Relaxed structures: VF2

Films of VF2 with (001) faces were cut to different thicknesses. Each has the bulk's composition, and bare surfaces. The in-plane lattice was held at the bulk's, and all atoms relaxed.

VF2 (P42/mnm), spin-polarized, relaxed in PBEsol (Quantum ESPRESSO):
{"group": "P4_2/mnm", "cell": {"a": 4.726, "c": 3.238}, "sites": [["F", "4f", 0.1931, 0.8069, 0.5], ["V", "2a", 0, 0, 0]]}

The (001) surface of VF2 (P42/mnm), 4.9 Å film, spin-polarized, relaxed in PBEsol (Quantum ESPRESSO):
9
Lattice="4.7258 0 0 0 4.7258 0 0 0 16.2582" pbc="T T F"
V 0 0 6.625
F 1.401 1.401 6.636
F 3.325 3.325 6.636
F 3.776 0.949 8.129
V 2.363 2.363 8.129
F 0.949 3.776 8.129
V 0 0 9.633
F 1.401 1.401 9.622
F 3.325 3.325 9.622

The (001) surface of VF2 (P42/mnm), 6.5 Å film, spin-polarized, relaxed in PBEsol (Quantum ESPRESSO):
12
Lattice="4.7258 0 0 0 4.7258 0 0 0 17.8874" pbc="T T F"
F 1.398 1.398 6.566
F 3.327 3.327 6.566
V 0 0 6.702
V 2.363 2.363 8.03
F 3.793 0.933 8.212
F 0.933 3.793 8.212
F 1.43 1.43 9.676
F 3.296 3.296 9.676
V 0 0 9.857
V 2.363 2.363 11.186
F 3.761 0.964 11.321
F 0.964 3.761 11.321

The (001) surface of VF2 (P42/mnm), 8.1 Å film, spin-polarized, relaxed in PBEsol (Quantum ESPRESSO):
15
Lattice="4.7258 0 0 0 4.7258 0 0 0 19.5165" pbc="T T F"
F 1.404 1.404 6.605
F 3.322 3.322 6.605
V 0 0 6.667
V 2.363 2.363 8.092
F 3.792 0.934 8.185
F 0.934 3.792 8.185
V 0 0 9.758
F 1.451 1.451 9.758
F 3.275 3.275 9.758
F 3.792 0.934 11.331
F 0.934 3.792 11.331
V 2.363 2.363 11.424
V 0 0 12.849
F 1.404 1.404 12.911
F 3.322 3.322 12.911
